Crystal record: TiNbB (P3m1)

This crystal was derived from TiNbC (P3m1; itself made from Nb2C by substitution) by replacing C by B.

How was it computed?
PBEsol: plane-wave DFT, gave the structure
PET-MAD-S 1.6: machine-learned potential, relaxed for itself

Computing times, on virtual CPUs of a shared Intel Xeon (Granite Rapids) server
Method | k-points | One run
PBEsol | 15×15×8 | 35 s on 1 CPU
r2SCAN | 15×15×8 | 56 s on 1 CPU
PET-MAD-S 1.6 | n/a | under 1 s on 1 CPU
One run is the wall time to compute the 3-atom cell from scratch, at fixed geometry with those k-points, plus any analysis of its bands, orbitals and charges, which differs between methods.

The plasma energy is the unscreened one, from the bands' slopes on the Fermi surface, which was sampled on a fine grid of its own, and not on the k-mesh. It is not the plasmon's energy, which is shifted by transitions between bands. Among metals that have been measured, Drude fits to optical data mostly come within 10% of such values for simple and noble metals. They are up to about 40% lower for transition metals and their compounds, and lower still for strongly correlated ones. The mean over directions is a root mean square, and can be far from the value in any one direction: here the values in the basal plane and along c differ by a factor of up to 1.6. The resistivity is only the part that phonons cause in a perfect, ordered crystal, by the Boltzmann equation with harmonic phonons and no thermal expansion. In tests, half of 39 compounds measured 1.2 to 2 times PBEsol's, in part from their defects. A third measured more, carbides often several times as much, and a few somewhat less. The mean over directions is the inverse of the mean conductivity, and is near a polycrystal's value.

Where are the atoms?
The crystal is trigonal, P3m1 (No. 156), with a = 3.149 Å, c = 4.907 Å. Its sites are B 1a (0, 0, 0.999); Ti 1b (1/3, 2/3, 0.259); Nb 1c (2/3, 1/3, 0.742).

What does the calculation predict?
Property | Method and value
Formation energy (eV/atom) | PBEsol gives −0.250, PET-MAD-S 1.6 gives −0.320
Volume per atom (Å³) | PBEsol gives 14.04, PET-MAD-S 1.6 gives 14.35
Resistivity from phonons at 300 K (mean over directions), in μΩ cm | PBEsol gives 35.5
Drude plasma energy (mean over directions), in eV | PBEsol gives 3.47

It has no band gap in PBEsol, and the states at the Fermi level are mainly Ti d and Nb d.

What is known of its stability?
At 0 K, PBEsol finds no imaginary vibration in a supercell of 144 atoms.